Relaxed structures: TiO2

The crystal structure of TiO2 at 4.5 GPa was changed from Fd-3m to rutile, anatase or P41212. The composition was held, and the atoms and the lattice relaxed at 4.5 GPa within each structure's symmetry.

TiO2 (P42/mnm), at 4.5 GPa, relaxed in PBE (VASP):
{"group": "P4_2/mnm", "cell": {"a": 4.607, "c": 2.957}, "sites": [["O", "4f", 0.1958, 0.8042, 0.5], ["Ti", "2a", 0, 0, 0]]}

TiO2 (I41/amd), at 4.5 GPa, relaxed in PBE (VASP):
{"group": "I4_1/amd", "origin": 2, "cell": {"a": 3.788, "c": 9.542}, "sites": [["O", "8e", 0, 0.25, 0.0836], ["Ti", "4a", 0, 0.25, 0.875]]}

TiO2 (P41212), at 4.5 GPa, relaxed in PBE (VASP):
{"group": "P4_12_12", "cell": {"a": 5.113, "c": 6.76}, "sites": [["O", "8b", 0.1988, 0.2216, 0.7794], ["Ti", "4a", 0.1477, 0.8523, 0.25]]}
